Relaxed structures: TaNb2C3

One point defect at a time was put into TaNb2C3: C vacancy (next to 5 Nb and 1 Ta); C vacancy (next to 2 Nb and 4 Ta); C-on-Nb antisite. The perfect cell has 30 atoms. Its lattice was held, and the atoms relaxed.

TaNb2C3 (I4/mmm), relaxed in r2SCAN (VASP):
{"group": "I4/mmm", "cell": {"a": 3.164, "c": 13.454}, "sites": [["C", "2b", 0, 0, 0.5], ["C", "4e", 0, 0, 0.1645], ["Nb", "4e", 0, 0, 0.3303], ["Ta", "2a", 0, 0, 0]]}

A neutral C vacancy (next to 5 Nb and 1 Ta) in TaNb2C3 (I4/mmm), 30-atom cell, relaxed in r2SCAN (VASP):
{"group": "I4", "cell": {"a": 7.074, "c": 13.454}, "sites": [["C", "2a", 0, 0, 0.3014], ["C", "2a", 0, 0, 0.9649], ["C", "8c", 0.1005, 0.2983, 0.7999], ["C", "8c", 0.1009, 0.2988, 0.4651], ["C", "8c", 0.101, 0.3017, 0.1347], ["Nb", "2a", 0, 0, 0.1318], ["Nb", "2a", 0, 0, 0.4596], ["Nb", "8c", 0.1046, 0.3062, 0.969], ["Nb", "8c", 0.109, 0.3119, 0.6313], ["Ta", "2a", 0, 0, 0.8096], ["Ta", "8c", 0.1044, 0.305, 0.2993]]}

A neutral C vacancy (next to 5 Nb and 1 Ta) in TaNb2C3 (I4/mmm), 30-atom cell, relaxed in PBE (GPAW):
{"group": "I4", "cell": {"a": 7.075, "c": 13.447}, "sites": [["C", "2a", 0, 0, 0.3012], ["C", "2a", 0, 0, 0.9653], ["C", "8c", 0.1005, 0.2983, 0.7998], ["C", "8c", 0.1008, 0.2986, 0.4658], ["C", "8c", 0.1012, 0.3017, 0.1342], ["Nb", "2a", 0, 0, 0.1319], ["Nb", "2a", 0, 0, 0.4599], ["Nb", "8c", 0.1036, 0.3055, 0.9686], ["Nb", "8c", 0.1087, 0.3119, 0.6316], ["Ta", "2a", 0, 0, 0.8087], ["Ta", "8c", 0.1032, 0.3042, 0.2995]]}

A neutral C vacancy (next to 2 Nb and 4 Ta) in TaNb2C3 (I4/mmm), 30-atom cell, relaxed in r2SCAN (VASP):
{"group": "I4/m", "cell": {"a": 7.074, "c": 13.454}, "sites": [["C", "4e", 0, 0, 0.3341], ["C", "8h", 0.1004, 0.3013, 0.5], ["C", "16i", 0.1009, 0.2986, 0.1644], ["Nb", "4e", 0, 0, 0.1728], ["Nb", "16i", 0.1006, 0.303, 0.3307], ["Ta", "2b", 0, 0, 0.5], ["Ta", "8h", 0.1091, 0.3111, 0]]}

A neutral C vacancy (next to 2 Nb and 4 Ta) in TaNb2C3 (I4/mmm), 30-atom cell, relaxed in PBE (GPAW):
{"group": "I4/m", "cell": {"a": 7.075, "c": 13.447}, "sites": [["C", "4e", 0, 0, 0.3337], ["C", "8h", 0.1005, 0.3014, 0.5], ["C", "16i", 0.1009, 0.2985, 0.165], ["Nb", "4e", 0, 0, 0.1732], ["Nb", "16i", 0.1011, 0.3032, 0.3312], ["Ta", "2b", 0, 0, 0.5], ["Ta", "8h", 0.108, 0.3104, 0]]}

A neutral C-on-Nb antisite in TaNb2C3 (I4/mmm), 30-atom cell, relaxed in r2SCAN (VASP):
{"group": "I4", "cell": {"a": 7.074, "c": 13.454}, "sites": [["C", "2a", 0, 0, 0.2953], ["C", "2a", 0, 0, 0.5382], ["C", "2a", 0, 0, 0.6371], ["C", "2a", 0, 0, 0.9625], ["C", "8c", 0.099, 0.3051, 0.4628], ["C", "8c", 0.1, 0.2992, 0.7971], ["C", "8c", 0.1032, 0.3008, 0.1321], ["Nb", "2a", 0, 0, 0.1244], ["Nb", "8c", 0.1099, 0.2994, 0.9647], ["Nb", "8c", 0.1099, 0.3137, 0.6252], ["Ta", "2a", 0, 0, 0.8035], ["Ta", "8c", 0.0965, 0.2946, 0.303]]}

A neutral C-on-Nb antisite in TaNb2C3 (I4/mmm), 30-atom cell, relaxed in PBE (GPAW):
{"group": "I4", "cell": {"a": 7.075, "c": 13.447}, "sites": [["C", "2a", 0, 0, 0.296], ["C", "2a", 0, 0, 0.5317], ["C", "2a", 0, 0, 0.6324], ["C", "2a", 0, 0, 0.9625], ["C", "8c", 0.0978, 0.3007, 0.464], ["C", "8c", 0.0996, 0.2993, 0.7974], ["C", "8c", 0.1034, 0.3003, 0.1321], ["Nb", "2a", 0, 0, 0.1252], ["Nb", "8c", 0.1076, 0.2986, 0.9651], ["Nb", "8c", 0.1082, 0.3127, 0.6266], ["Ta", "2a", 0, 0, 0.8026], ["Ta", "8c", 0.097, 0.2952, 0.3022]]}
